Relaxed structures: ScFeCo

In ScFeCo, every Sc atom was replaced by Y, Zr or La. Each began in the structure of ScFeCo, and the atoms and the lattice relaxed within its symmetry.

YFeCo (Imma), spin-polarized, relaxed in r2SCAN (VASP):
{"group": "Imma", "cell": {"a": 5.229, "b": 5.259, "c": 7.019}, "sites": [["Co", "4a", 0, 0, 0], ["Fe", "4c", 0.25, 0.25, 0.25], ["Y", "4e", 0, 0.25, 0.6293]]}

ZrFeCo (Imma), spin-polarized, relaxed in r2SCAN (VASP):
{"group": "Imma", "cell": {"a": 4.901, "b": 5.123, "c": 6.885}, "sites": [["Co", "4a", 0, 0, 0], ["Fe", "4c", 0.25, 0.25, 0.25], ["Zr", "4e", 0, 0.25, 0.6226]]}

LaFeCo (Imma), held on the lattice of ScFeCo, spin-polarized, relaxed in r2SCAN (VASP):
{"group": "Imma", "cell": {"a": 5.006, "b": 5.022, "c": 6.794}, "sites": [["Co", "4d", 0.25, 0.25, 0.75], ["Fe", "4a", 0, 0, 0], ["La", "4e", 0, 0.25, 0.3789]]}
